Relaxed structures: LaZn3Si

In LaZn3Si, a fraction x of the Si atoms was replaced by Ge. Every composition used one cell of 10 atoms with 2 of these sites, and the atoms and the lattice relaxed.

LaZn3Si (Fmm2), relaxed in r2SCAN (our DFT code):
{"group": "Fmm2", "cell": {"a": 5.929, "b": 5.943, "c": 10.641}, "sites": [["La", "4a", 0, 0, 0.0012], ["Si", "4a", 0, 0, 0.3921], ["Zn", "4a", 0, 0, 0.6223], ["Zn", "8b", 0.25, 0.25, 0.2546]]}

LaZn3Si (Fmm2), relaxed in PBEsol (our DFT code):
{"group": "Fmm2", "cell": {"a": 5.864, "b": 5.879, "c": 10.551}, "sites": [["La", "4a", 0, 0, 0.9998], ["Si", "4a", 0, 0, 0.3929], ["Zn", "4a", 0, 0, 0.6224], ["Zn", "8b", 0.25, 0.25, 0.2549]]}

LaZn3Si (Fmm2), relaxed in N12 (VASP):
{"group": "Fmm2", "cell": {"a": 5.834, "b": 5.847, "c": 10.666}, "sites": [["La", "4a", 0, 0, 0.9977], ["Si", "4a", 0, 0, 0.394], ["Zn", "4a", 0, 0, 0.6213], ["Zn", "8b", 0.25, 0.25, 0.256]]}

LaZn3Si (Fmm2), relaxed in r2SCAN+SOC (our DFT code):
{"group": "Fmm2", "cell": {"a": 5.929, "b": 5.944, "c": 10.635}, "sites": [["La", "4a", 0, 0, 0.0014], ["Si", "4a", 0, 0, 0.392], ["Zn", "4a", 0, 0, 0.6223], ["Zn", "8b", 0.25, 0.25, 0.2546]]}

LaZn3Si (Fmm2), relaxed in HSE06 (our DFT code):
{"group": "Fmm2", "cell": {"a": 5.933, "b": 5.948, "c": 10.833}, "sites": [["La", "4a", 0, 0, 0.9986], ["Si", "4a", 0, 0, 0.3942], ["Zn", "4a", 0, 0, 0.621], ["Zn", "8b", 0.25, 0.25, 0.2555]]}

LaZn3Si (Fmm2), relaxed in WC (SIESTA):
{"group": "Fmm2", "cell": {"a": 5.852, "b": 5.866, "c": 10.547}, "sites": [["La", "4a", 0, 0, 0.0029], ["Si", "4a", 0, 0, 0.3916], ["Zn", "4a", 0, 0, 0.6217], ["Zn", "8b", 0.25, 0.25, 0.2544]]}

La2Zn6SiGe (Amm2), relaxed in PBEsol (our DFT code):
{"group": "Amm2", "cell": {"a": 5.894, "b": 5.903, "c": 10.604}, "sites": [["Ge", "2a", 0, 0, 0.3922], ["La", "2a", 0, 0, 0.0008], ["La", "2b", 0.5, 0, 0.4997], ["Si", "2b", 0.5, 0, 0.8951], ["Zn", "2a", 0, 0, 0.6257], ["Zn", "2b", 0.5, 0, 0.1225], ["Zn", "8f", 0.2562, 0.2456, 0.7535]]}

La2Zn6SiGe (Amm2), relaxed in N12 (VASP):
{"group": "Amm2", "cell": {"a": 5.873, "b": 5.881, "c": 10.709}, "sites": [["Ge", "2a", 0, 0, 0.3931], ["La", "2a", 0, 0, 0.9987], ["La", "2b", 0.5, 0, 0.4979], ["Si", "2b", 0.5, 0, 0.8959], ["Zn", "2a", 0, 0, 0.6245], ["Zn", "2b", 0.5, 0, 0.1214], ["Zn", "8f", 0.2557, 0.2459, 0.7546]]}

La2Zn6SiGe (Amm2), relaxed in r2SCAN+SOC (our DFT code):
{"group": "Amm2", "cell": {"a": 5.957, "b": 5.965, "c": 10.694}, "sites": [["Ge", "2a", 0, 0, 0.3916], ["La", "2a", 0, 0, 0.0024], ["La", "2b", 0.5, 0, 0.501], ["Si", "2b", 0.5, 0, 0.8942], ["Zn", "2a", 0, 0, 0.6258], ["Zn", "2b", 0.5, 0, 0.1223], ["Zn", "8f", 0.2564, 0.2455, 0.7531]]}

La2Zn6SiGe (Amm2), relaxed in HSE06 (our DFT code):
{"group": "Amm2", "cell": {"a": 5.961, "b": 5.972, "c": 10.89}, "sites": [["Ge", "2a", 0, 0, 0.3939], ["La", "2a", 0, 0, 0.9993], ["La", "2b", 0.5, 0, 0.4989], ["Si", "2b", 0.5, 0, 0.8959], ["Zn", "2a", 0, 0, 0.6241], ["Zn", "2b", 0.5, 0, 0.1209], ["Zn", "8f", 0.2555, 0.2465, 0.7542]]}

La2Zn6SiGe (Amm2), relaxed in WC (SIESTA):
{"group": "Amm2", "cell": {"a": 5.882, "b": 5.892, "c": 10.604}, "sites": [["Ge", "2a", 0, 0, 0.3916], ["La", "2a", 0, 0, 0.004], ["La", "2b", 0.5, 0, 0.5034], ["Si", "2b", 0.5, 0, 0.8933], ["Zn", "2a", 0, 0, 0.6253], ["Zn", "2b", 0.5, 0, 0.121], ["Zn", "8f", 0.2565, 0.2464, 0.7528]]}

LaZn3Ge (Fmm2), relaxed in r2SCAN (our DFT code):
{"group": "Fmm2", "cell": {"a": 5.979, "b": 5.988, "c": 10.767}, "sites": [["Ge", "4a", 0, 0, 0.3939], ["La", "4a", 0, 0, 0.0021], ["Zn", "4a", 0, 0, 0.6257], ["Zn", "8b", 0.25, 0.25, 0.2516]]}

LaZn3Ge (Fmm2), relaxed in PBEsol (our DFT code):
{"group": "Fmm2", "cell": {"a": 5.917, "b": 5.927, "c": 10.666}, "sites": [["Ge", "4a", 0, 0, 0.3945], ["La", "4a", 0, 0, 0.0008], ["Zn", "4a", 0, 0, 0.6257], ["Zn", "8b", 0.25, 0.25, 0.252]]}

LaZn3Ge (Fmm2), relaxed in r2SCAN+SOC (our DFT code):
{"group": "Fmm2", "cell": {"a": 5.978, "b": 5.987, "c": 10.765}, "sites": [["Ge", "4a", 0, 0, 0.3939], ["La", "4a", 0, 0, 0.0022], ["Zn", "4a", 0, 0, 0.6257], ["Zn", "8b", 0.25, 0.25, 0.2516]]}

LaZn3Ge (Fmm2), relaxed in WC (SIESTA):
{"group": "Fmm2", "cell": {"a": 5.906, "b": 5.92, "c": 10.687}, "sites": [["Ge", "4a", 0, 0, 0.3936], ["La", "4a", 0, 0, 0.0043], ["Zn", "4a", 0, 0, 0.6248], ["Zn", "8b", 0.25, 0.25, 0.2511]]}
